Relaxed structures: GeO2

Hydrostatic pressure was applied to GeO2. The atoms and the lattice relaxed at each pressure.

GeO2 (P6222), unstable to distortion according to a learned potential, relaxed in LDA (GPAW):
{"group": "P6_222", "cell": {"a": 5.351, "c": 5.91}, "sites": [["Ge", "3c", 0, 0.5, "2/3"], ["O", "6j", 0.1946, 0.3892, 0.5]]}

GeO2 (P6222), at 3 GPa, relaxed in LDA (GPAW):
{"group": "P6_222", "cell": {"a": 5.252, "c": 5.931}, "sites": [["Ge", "3c", 0, 0.5, "2/3"], ["O", "6j", 0.1902, 0.3803, 0.5]]}

GeO2 (P6222), at 6 GPa, relaxed in LDA (GPAW):
{"group": "P6_222", "cell": {"a": 5.123, "c": 6.01}, "sites": [["Ge", "3c", 0, 0.5, "2/3"], ["O", "6j", 0.1849, 0.3698, 0.5]]}

GeO2 (P6222), at 9 GPa, relaxed in LDA (GPAW):
{"group": "P6_222", "cell": {"a": 4.947, "c": 6.165}, "sites": [["Ge", "3c", 0, 0.5, "2/3"], ["O", "6j", 0.178, 0.356, 0.5]]}
